Relaxed structures: AgSnF6

In AgSnF6, every Sn atom was replaced by Si, Ge or Pb. Each began in the structure of AgSnF6, and the atoms and the lattice relaxed within its symmetry.

AgSnF6 (P-1), relaxed in PBE (GPAW):
{"group": "P-1", "cell": {"a": 5.392, "b": 5.574, "c": 5.761, "alpha": 63.22, "beta": 89.73, "gamma": 61.77}, "sites": [["Ag", "1a", 0, 0, 0], ["F", "2i", 0.143, 0.1219, 0.2527], ["F", "2i", 0.2479, 0.1317, 0.733], ["F", "2i", 0.4153, 0.4308, 0.2829], ["Sn", "1f", 0.5, 0, 0.5]]}

AgSiF6 (P-1), relaxed in PBE (GPAW):
{"group": "P-1", "cell": {"a": 4.962, "b": 5.232, "c": 5.334, "alpha": 116.72, "beta": 90.0, "gamma": 116.14}, "sites": [["Ag", "1a", 0, 0, 0], ["F", "2i", 0.1769, 0.6352, 0.313], ["F", "2i", 0.3016, 0.1525, 0.7458], ["F", "2i", 0.4069, 0.1432, 0.2908], ["Si", "1f", 0.5, 0, 0.5]]}

AgPbF6 (P-1), relaxed in PBE (GPAW):
{"group": "P-1", "cell": {"a": 5.598, "b": 5.716, "c": 5.905, "alpha": 62.62, "beta": 89.85, "gamma": 62.24}, "sites": [["Ag", "1a", 0, 0, 0], ["F", "2i", 0.1425, 0.1098, 0.2461], ["F", "2i", 0.242, 0.1182, 0.7456], ["F", "2i", 0.394, 0.4512, 0.2747], ["Pb", "1f", 0.5, 0, 0.5]]}

AgPbF6 (P-1), held on the lattice of AgSnF6, relaxed in PBE (GPAW):
{"group": "P-1", "cell": {"a": 5.393, "b": 5.577, "c": 5.763, "alpha": 63.19, "beta": 89.73, "gamma": 61.78}, "sites": [["Ag", "1a", 0, 0, 0], ["F", "2i", 0.1106, 0.1401, 0.2469], ["F", "2i", 0.2439, 0.1478, 0.748], ["F", "2i", 0.4243, 0.4462, 0.2721], ["Pb", "1f", 0.5, 0, 0.5]]}
